Monoclinic Pt5PdCu6 from first principles

The starting structure is a calculated one from the Alexandria database (agm003675494).

How was it computed?
Our DFT code relaxed the cell in r2SCAN, with our DFT code's soft PAW datasets, plane waves to 500 eV, Gaussian smearing of 0.1 eV. That geometry also served for the hybrid HSE06 (our DFT code). A copy was also relaxed with PBEsol (our DFT code) and the machine-learned potential MACE-MPA-0.

Computing times, on virtual CPUs of a shared AMD EPYC server
Method | k-points | One run
r2SCAN (our DFT code) | 7×6×5 | 1.9 min on 1 CPU
r2SCAN (VASP) | 7×6×5 | not given
PBEsol (our DFT code) | 7×6×5 | 85 s on 1 CPU
r2SCAN+D3(BJ)-ATM (our DFT code) | 7×6×5 | 73 s on 1 CPU
HSE06 (our DFT code) | 7×6×5 | 81 s on 8 CPUs
HSE12s (our DFT code) | 7×6×5 | 73 s on 8 CPUs
MACE-MPA-0 | n/a | under 1 s on 1 CPU
PBEsol+DMFT (w2dynamics) | 8×6×6 | not given
One run is the wall time to compute the 12-atom cell from scratch, at fixed geometry with those k-points, plus any analysis of its bands, orbitals and charges, which differs between methods. DMFT's k-points and times are for primitive cells, which can have fewer atoms, and one run covers its bands and all the iterations of its loop.

HSE06 tends to make a metal's bands too wide and its moments too large, so a GGA is often nearer to measurement. The density of states is a broadened average over interpolated bands, and can be 20% or more from the value at the Fermi level itself.

Where are the atoms?
data_Pt5PdCu6
_symmetry_space_group_name_H-M 'P2/m'
_symmetry_Int_Tables_number 10
_cell_length_a 4.497
_cell_length_b 5.49
_cell_length_c 6.557
_cell_angle_alpha 90
_cell_angle_beta 94.74
_cell_angle_gamma 90
loop_
_atom_site_label
_atom_site_fract_x
_atom_site_fract_y
_atom_site_fract_z
Cu1 0.5 0.2503 0
Cu2 0.1625 0.2505 0.335
Pd1 0 0 0
Pt1 0 0.5 0
Pt2 0.6611 0 0.3314
Pt3 0.6631 0.5 0.3309

What does the calculation predict?
Formation energy (eV/atom): r2SCAN gives −0.151, PBEsol gives −0.115, MACE-MPA-0 gives −0.135
Volume per atom (Å³): r2SCAN gives 13.44, PBEsol gives 13.22, MACE-MPA-0 gives 13.84
Bulk modulus (GPa): PBEsol gives 220, MACE-MPA-0 gives 165
Density of states within 0.4 eV of E_F (states/eV per atom): r2SCAN gives 0.96, HSE06 gives 0.47, PBEsol gives 1.06
Shear modulus (GPa): PBEsol gives 68, MACE-MPA-0 gives 59
Debye temperature from elasticity (K): PBEsol gives 298, MACE-MPA-0 gives 280

It has no band gap in r2SCAN, and the states at the Fermi level are mainly Pt d and Cu d. It has none in HSE06 or HSE12s either. Dynamical mean-field theory (PBEsol+DMFT in w2dynamics; U = 5.1 eV and J = 0.7 eV on Pd d) describes the paramagnet at 600 K. Such results depend on U and J. The paramagnet is a Fermi liquid. It has a mass enhancement of 1.0 and no large unscreened d moment.

What is known of its stability?
At 0 K, PBEsol finds no imaginary vibration at the zone centre.